Relaxed structures: SnO

Films of SnO with (010) faces were cut to different thicknesses. Each has the bulk's composition, and bare surfaces. The in-plane lattice was held at the bulk's, and all atoms relaxed.

SnO (P212121), relaxed in HSE06:
{"group": "P2_12_12_1", "cell": {"a": 5.027, "b": 5.572, "c": 11.496}, "sites": [["O", "4a", 0.0093, 0.0461, 0.308], ["O", "4a", 0.1973, 0.6584, 0.9376], ["Sn", "4a", 0.1371, 0.0053, 0.4834], ["Sn", "4a", 0.2159, 0.6877, 0.7522]]}

SnO (P212121), relaxed in r2SCAN+D3(BJ)-ATM:
{"group": "P2_12_12_1", "cell": {"a": 4.932, "b": 5.465, "c": 11.378}, "sites": [["O", "4a", 0.0131, 0.0438, 0.3093], ["O", "4a", 0.189, 0.6525, 0.9372], ["Sn", "4a", 0.1548, 0.9994, 0.4846], ["Sn", "4a", 0.2072, 0.6864, 0.7501]]}

The (010) surface of SnO (P212121), 5.4 Å film, relaxed in HSE06:
16
Lattice="11.4916 0 0 0 5.0263 0 0 0 17.8016" pbc="T T F"
Sn 9.276 1.513 6.859
Sn 5.807 4.616 7.422
O 7.88 0.144 7.559
O 2.31 2.305 7.56
Sn 0.473 3.078 7.625
O 10.903 1.19 8.158
O 5.037 1.093 8.615
Sn 8.499 3.653 8.839
Sn 2.992 1.14 8.963
O 6.455 3.606 9.187
O 0.589 3.704 9.644
Sn 11.018 0.565 10.177
O 3.612 2.657 10.242
O 9.181 4.818 10.242
Sn 5.684 2.103 10.38
Sn 2.216 4.026 10.943

The (010) surface of SnO (P212121), 5.4 Å film, relaxed in PBEsol:
16
Lattice="11.4329 0 0 0 4.8927 0 0 0 17.8016" pbc="T T F"
Sn 9.162 1.497 7.007
O 2.332 2.511 7.456
Sn 5.82 4.252 7.46
Sn 0.418 3.143 7.595
O 7.884 4.881 7.62
O 10.928 1.154 8.123
O 5.027 1.044 8.414
Sn 2.942 1.088 8.678
Sn 8.491 3.535 9.123
O 6.406 3.491 9.388
O 0.505 3.6 9.679
Sn 11.015 0.697 10.206
O 3.549 2.435 10.182
O 9.101 0.064 10.346
Sn 5.613 1.806 10.341
Sn 2.271 3.943 10.795

The (010) surface of SnO (P212121), 5.4 Å film, relaxed in r2SCAN:
16
Lattice="11.426 0 0 0 4.9829 0 0 0 17.8016" pbc="T T F"
Sn 9.167 1.501 6.955
Sn 5.799 4.446 7.442
O 2.313 2.426 7.498
O 7.862 0.042 7.62
Sn 0.442 3.136 7.599
O 10.878 1.209 8.155
O 5.044 1.089 8.49
Sn 2.974 1.1 8.778
Sn 8.452 3.592 9.024
O 6.382 3.58 9.312
O 0.548 3.701 9.647
Sn 10.984 0.644 10.202
O 3.564 2.533 10.181
O 9.113 4.918 10.304
Sn 5.627 1.954 10.36
Sn 2.259 3.993 10.847

The (010) surface of SnO (P212121), 5.4 Å film, relaxed in r2SCAN+D3(BJ)-ATM:
16
Lattice="11.3871 0 0 0 4.9329 0 0 0 17.8016" pbc="T T F"
Sn 9.134 1.49 6.965
Sn 5.783 4.359 7.442
O 2.317 2.442 7.487
O 7.839 0.025 7.626
Sn 0.439 3.135 7.591
O 10.854 1.201 8.153
O 5.026 1.063 8.47
Sn 2.957 1.084 8.744
Sn 8.43 3.551 9.057
O 6.361 3.529 9.331
O 0.533 3.667 9.648
Sn 10.948 0.669 10.21
O 3.548 2.491 10.175
O 9.07 4.908 10.315
Sn 5.604 1.892 10.36
Sn 2.253 3.957 10.836

The (010) surface of SnO (P212121), 8.2 Å film, relaxed in HSE06:
24
Lattice="11.4916 0 0 0 5.0263 0 0 0 20.5218" pbc="T T F"
Sn 8.724 1.776 6.52
O 10.626 1.379 6.862
Sn 5.856 4.532 7.328
O 2.108 1.946 7.517
O 7.829 0.268 7.639
Sn 0.308 2.695 7.843
O 4.979 1.056 8.383
Sn 2.929 0.812 8.903
Sn 8.581 3.815 8.931
O 6.467 3.6 9.162
Sn 5.669 1.951 10.129
O 3.609 2.4 10.235
O 9.354 0.113 10.286
Sn 11.415 0.562 10.392
O 0.721 3.939 11.359
Sn 8.675 1.701 11.619
Sn 2.835 3.725 11.591
O 10.725 1.457 12.139
Sn 6.054 4.844 12.679
O 2.083 2.245 12.883
O 7.854 0.567 13.005
Sn 0.11 3.007 13.194
O 4.88 1.134 13.66
Sn 2.978 0.737 14.002

The (010) surface of SnO (P212121), 8.2 Å film, relaxed in PBEsol:
24
Lattice="11.4329 0 0 0 4.8927 0 0 0 20.5218" pbc="T T F"
Sn 8.67 1.698 6.609
O 10.611 1.358 6.89
Sn 5.831 4.22 7.371
O 2.12 2.143 7.49
O 7.819 0.111 7.649
Sn 0.267 2.795 7.85
O 4.953 0.963 8.333
Sn 2.857 0.81 8.77
Sn 8.563 3.609 9.061
O 6.432 3.437 9.285
Sn 5.628 1.728 10.171
O 3.59 2.273 10.217
O 9.306 0.173 10.305
Sn 11.344 0.718 10.35
O 0.715 3.902 11.237
Sn 2.847 3.73 11.461
Sn 8.573 1.636 11.752
O 10.67 1.483 12.189
Sn 5.983 4.544 12.672
O 2.103 2.335 12.873
O 7.837 0.303 13.032
Sn 0.115 3.119 13.15
O 4.895 1.089 13.631
Sn 2.953 0.748 13.913

The (010) surface of SnO (P212121), 8.2 Å film, relaxed in r2SCAN:
24
Lattice="11.426 0 0 0 4.9829 0 0 0 20.5218" pbc="T T F"
Sn 8.675 1.757 6.553
O 10.575 1.333 6.92
Sn 5.815 4.427 7.324
O 2.113 1.963 7.505
O 7.772 0.245 7.658
Sn 0.307 2.71 7.853
O 4.948 1.018 8.355
Sn 2.897 0.771 8.87
Sn 8.544 3.768 8.968
O 6.418 3.543 9.186
Sn 5.647 1.863 10.126
O 3.589 2.327 10.235
O 9.302 0.165 10.286
Sn 11.36 0.629 10.396
O 0.705 3.932 11.336
Sn 2.831 3.706 11.554
Sn 8.61 1.721 11.652
O 10.661 1.473 12.167
Sn 6.02 4.764 12.668
O 2.059 2.247 12.864
O 7.826 0.529 13.017
Sn 0.102 3.048 13.198
O 4.862 1.159 13.601
Sn 2.962 0.735 13.969

The (010) surface of SnO (P212121), 8.2 Å film, relaxed in r2SCAN+D3(BJ)-ATM:
24
Lattice="11.3871 0 0 0 4.9329 0 0 0 20.5218" pbc="T T F"
Sn 8.647 1.718 6.551
O 10.555 1.33 6.92
Sn 5.79 4.335 7.338
O 2.119 2.001 7.5
O 7.751 0.205 7.656
Sn 0.306 2.732 7.849
O 4.931 0.99 8.356
Sn 2.873 0.765 8.844
Sn 8.516 3.7 8.998
O 6.392 3.488 9.215
Sn 5.62 1.806 10.145
O 3.572 2.292 10.235
O 9.265 0.175 10.287
Sn 11.314 0.661 10.377
O 0.698 3.911 11.307
Sn 2.822 3.699 11.524
Sn 8.566 1.701 11.678
O 10.624 1.477 12.166
Sn 5.999 4.668 12.673
O 2.058 2.262 12.865
O 7.813 0.466 13.022
Sn 0.096 3.064 13.184
O 4.861 1.136 13.602
Sn 2.954 0.748 13.97

The (010) surface of SnO (P212121), 10.9 Å film, relaxed in HSE06:
32
Lattice="11.4916 0 0 0 5.0263 0 0 0 23.2419" pbc="T T F"
Sn 8.669 1.703 6.548
O 10.611 1.452 6.777
O 2.081 2.198 7.415
Sn 5.836 4.474 7.4
O 7.879 0.131 7.649
Sn 0.242 2.858 7.706
O 4.983 1.07 8.368
Sn 2.883 0.98 8.752
Sn 8.54 3.716 9.015
O 6.45 3.593 9.259
O 3.568 2.504 10.134
Sn 5.593 1.923 10.197
Sn 11.342 0.622 10.256
O 9.326 0.012 10.377
O 0.709 3.976 11.14
Sn 2.86 3.972 11.394
Sn 8.632 1.459 11.848
O 10.782 1.463 12.102
O 2.166 2.525 12.865
Sn 0.149 3.135 12.986
Sn 5.899 4.437 13.045
O 7.923 5.017 13.107
O 5.041 1.079 13.983
Sn 2.952 1.203 14.227
Sn 8.609 3.493 14.49
O 6.509 3.583 14.874
Sn 11.249 0.345 15.536
O 3.612 2.644 15.593
Sn 5.655 1.96 15.841
O 9.411 4.711 15.827
O 0.88 3.965 16.465
Sn 2.823 4.216 16.694

The (010) surface of SnO (P212121), 10.9 Å film, relaxed in PBEsol:
32
Lattice="11.4329 0 0 0 4.8927 0 0 0 23.2419" pbc="T T F"
Sn 8.623 1.644 6.639
O 10.59 1.416 6.862
O 2.084 2.339 7.464
Sn 5.796 4.193 7.455
O 7.85 0.009 7.663
Sn 0.201 2.906 7.804
O 4.95 0.99 8.354
Sn 2.83 0.966 8.71
Sn 8.519 3.535 9.126
O 6.418 3.444 9.378
Sn 11.286 0.731 10.242
O 3.569 2.402 10.164
Sn 5.567 1.726 10.257
O 9.277 0.085 10.388
O 0.718 3.928 11.099
Sn 2.878 3.935 11.36
Sn 8.555 1.488 11.882
O 10.715 1.481 12.143
O 2.156 2.531 12.854
Sn 0.147 3.177 13
Sn 5.866 4.173 12.984
O 7.864 4.848 13.078
O 5.015 0.998 13.864
Sn 2.914 1.088 14.116
Sn 8.603 3.412 14.532
O 6.483 3.437 14.888
Sn 11.232 0.459 15.438
O 3.583 2.455 15.579
Sn 5.637 1.746 15.787
O 9.349 4.785 15.778
O 0.843 3.863 16.38
Sn 2.81 4.091 16.603

The (010) surface of SnO (P212121), 10.9 Å film, relaxed in r2SCAN:
32
Lattice="11.426 0 0 0 4.9829 0 0 0 23.2419" pbc="T T F"
Sn 8.614 1.674 6.596
O 10.564 1.421 6.836
O 2.084 2.249 7.425
Sn 5.793 4.371 7.428
O 7.833 0.088 7.683
Sn 0.23 2.886 7.73
O 4.959 1.045 8.365
Sn 2.853 0.968 8.732
Sn 8.5 3.648 9.076
O 6.402 3.539 9.315
O 3.548 2.467 10.141
Sn 5.564 1.846 10.226
Sn 11.283 0.686 10.255
O 9.275 0.047 10.393
O 0.704 3.975 11.117
Sn 2.858 3.97 11.372
Sn 8.568 1.478 11.87
O 10.722 1.484 12.125
O 2.151 2.539 12.849
Sn 0.143 3.178 12.987
Sn 5.862 4.337 13.016
O 7.878 4.959 13.101
O 5.024 1.048 13.927
Sn 2.926 1.157 14.166
Sn 8.573 3.46 14.51
O 6.467 3.536 14.877
Sn 11.196 0.395 15.512
O 3.593 2.579 15.559
Sn 5.633 1.879 15.814
O 9.342 4.74 15.817
O 0.862 3.912 16.405
Sn 2.812 4.165 16.646

The (010) surface of SnO (P212121), 10.9 Å film, relaxed in r2SCAN+D3(BJ)-ATM:
32
Lattice="11.3871 0 0 0 4.9329 0 0 0 23.2419" pbc="T T F"
Sn 8.591 1.636 6.594
O 10.544 1.415 6.854
O 2.091 2.266 7.446
Sn 5.768 4.288 7.455
O 7.811 0.057 7.692
Sn 0.232 2.89 7.757
O 4.945 1.02 8.386
Sn 2.84 0.961 8.739
Sn 8.479 3.586 9.107
O 6.382 3.489 9.351
O 3.542 2.443 10.159
Sn 11.244 0.711 10.251
Sn 5.545 1.799 10.26
O 9.245 0.06 10.398
O 0.705 3.955 11.115
Sn 2.855 3.952 11.374
Sn 8.532 1.486 11.868
O 10.682 1.489 12.127
O 2.142 2.526 12.844
Sn 0.143 3.177 12.991
Sn 5.842 4.265 12.982
O 7.845 4.909 13.083
O 5.005 1.023 13.891
Sn 2.908 1.12 14.135
Sn 8.547 3.427 14.503
O 6.442 3.487 14.856
Sn 11.155 0.424 15.485
O 3.576 2.524 15.55
Sn 5.619 1.822 15.787
O 9.296 4.733 15.796
O 0.843 3.882 16.388
Sn 2.796 4.103 16.648

The (010) surface of SnO (P212121), 13.6 Å film, relaxed in HSE06:
40
Lattice="11.4916 0 0 0 5.0263 0 0 0 25.9621" pbc="T T F"
Sn 8.692 1.723 6.548
O 10.624 1.444 6.797
Sn 5.868 4.444 7.33
O 2.095 2.146 7.402
O 7.889 0.148 7.631
Sn 0.276 2.839 7.723
O 4.992 1.021 8.3
Sn 2.896 0.897 8.713
Sn 8.556 3.759 9.015
O 6.46 3.563 9.192
Sn 5.631 1.871 10.116
O 3.596 2.402 10.102
Sn 11.362 0.624 10.306
O 9.302 0.079 10.386
O 0.719 3.966 11.163
Sn 2.877 3.868 11.366
Sn 8.659 1.524 11.864
O 10.776 1.46 12.141
O 2.176 2.412 12.795
Sn 5.952 4.425 12.92
Sn 0.206 3.114 13.042
O 7.922 0.101 13.167
O 5.03 1.053 13.821
Sn 2.913 0.989 14.098
Sn 8.623 3.672 14.596
O 6.465 3.573 14.799
O 3.556 2.434 15.576
Sn 5.617 1.889 15.656
Sn 11.377 0.642 15.846
O 9.342 0.111 15.86
O 0.714 3.977 16.77
Sn 2.81 3.781 16.947
Sn 8.641 1.616 17.249
O 10.738 1.492 17.662
Sn 6.021 4.701 18.239
O 2.144 2.365 18.331
O 7.841 0.367 18.56
Sn 0.122 3.096 18.632
O 4.878 1.07 19.165
Sn 2.946 0.79 19.414

The (010) surface of SnO (P212121), 13.6 Å film, relaxed in PBEsol:
40
Lattice="11.4329 0 0 0 4.8927 0 0 0 25.9621" pbc="T T F"
Sn 8.649 1.653 6.651
O 10.607 1.402 6.895
Sn 5.828 4.164 7.419
O 2.103 2.284 7.48
O 7.863 0.022 7.668
Sn 0.235 2.879 7.841
O 4.961 0.941 8.325
Sn 2.842 0.887 8.705
Sn 8.541 3.562 9.135
O 6.432 3.411 9.343
Sn 5.602 1.68 10.214
O 3.591 2.306 10.164
Sn 11.311 0.729 10.31
O 9.269 0.124 10.409
O 0.725 3.911 11.139
Sn 2.884 3.831 11.366
Sn 8.581 1.53 11.902
O 10.707 1.478 12.196
O 2.15 2.406 12.816
Sn 5.906 4.18 12.886
O 7.866 0.041 13.146
Sn 0.19 3.159 13.076
O 4.99 0.969 13.766
Sn 2.865 0.916 14.06
Sn 8.601 3.508 14.596
O 6.442 3.429 14.823
O 3.553 2.323 15.553
Sn 11.318 0.767 15.748
Sn 5.595 1.718 15.652
O 9.308 0.14 15.798
O 0.716 3.928 16.619
Sn 2.825 3.777 16.828
Sn 8.558 1.559 17.257
O 10.677 1.505 17.637
Sn 5.951 4.46 18.121
O 2.147 2.425 18.294
O 7.82 0.163 18.482
Sn 0.111 3.175 18.543
O 4.89 1.044 19.067
Sn 2.933 0.793 19.311

The (010) surface of SnO (P212121), 13.6 Å film, relaxed in r2SCAN:
40
Lattice="11.426 0 0 0 4.9829 0 0 0 25.9621" pbc="T T F"
Sn 8.643 1.688 6.604
O 10.579 1.401 6.875
O 2.102 2.182 7.429
Sn 5.826 4.336 7.365
O 7.842 0.104 7.674
Sn 0.268 2.855 7.765
O 4.968 0.987 8.31
Sn 2.867 0.874 8.711
Sn 8.52 3.687 9.078
O 6.413 3.501 9.253
O 3.576 2.354 10.125
Sn 5.605 1.788 10.154
Sn 11.304 0.679 10.323
O 9.253 0.103 10.412
O 0.711 3.953 11.157
Sn 2.871 3.852 11.359
Sn 8.592 1.541 11.893
O 10.712 1.474 12.18
O 2.156 2.402 12.79
Sn 5.911 4.329 12.9
Sn 0.198 3.145 13.062
O 7.869 0.089 13.172
O 4.999 1.018 13.782
Sn 2.879 0.95 14.07
Sn 8.584 3.623 14.603
O 6.424 3.521 14.805
Sn 5.591 1.813 15.639
O 3.54 2.388 15.55
O 9.289 0.137 15.837
Sn 11.318 0.703 15.808
O 0.7 3.974 16.709
Sn 2.807 3.787 16.884
Sn 8.58 1.618 17.251
O 10.681 1.505 17.652
Sn 5.981 4.62 18.197
O 2.129 2.387 18.288
O 7.815 0.31 18.533
Sn 0.113 3.138 18.597
O 4.866 1.09 19.087
Sn 2.93 0.803 19.358

The (010) surface of SnO (P212121), 13.6 Å film, relaxed in r2SCAN+D3(BJ)-ATM:
40
Lattice="11.3871 0 0 0 4.9329 0 0 0 25.9621" pbc="T T F"
Sn 8.623 1.648 6.613
O 10.561 1.39 6.91
Sn 5.8 4.257 7.406
O 2.109 2.197 7.472
O 7.819 0.077 7.7
Sn 0.269 2.854 7.812
O 4.95 0.961 8.349
Sn 2.851 0.862 8.739
Sn 8.498 3.625 9.122
O 6.393 3.449 9.301
Sn 5.586 1.742 10.203
O 3.566 2.325 10.163
Sn 11.264 0.7 10.339
O 9.223 0.112 10.429
O 0.705 3.928 11.173
Sn 2.859 3.828 11.38
Sn 8.552 1.548 11.9
O 10.665 1.476 12.2
O 2.136 2.379 12.801
Sn 5.884 4.259 12.875
Sn 0.19 3.14 13.087
O 7.829 0.088 13.161
O 4.971 0.99 13.762
Sn 2.858 0.918 14.062
Sn 8.553 3.572 14.582
O 6.399 3.471 14.789
O 3.53 2.354 15.533
Sn 5.571 1.766 15.623
O 9.26 0.142 15.799
Sn 11.279 0.725 15.759
O 0.699 3.951 16.661
Sn 2.804 3.775 16.84
Sn 8.545 1.604 17.223
O 10.644 1.505 17.613
Sn 5.962 4.545 18.15
O 2.125 2.389 18.262
O 7.802 0.27 18.49
Sn 0.107 3.143 18.556
O 4.867 1.076 19.052
Sn 2.93 0.819 19.349
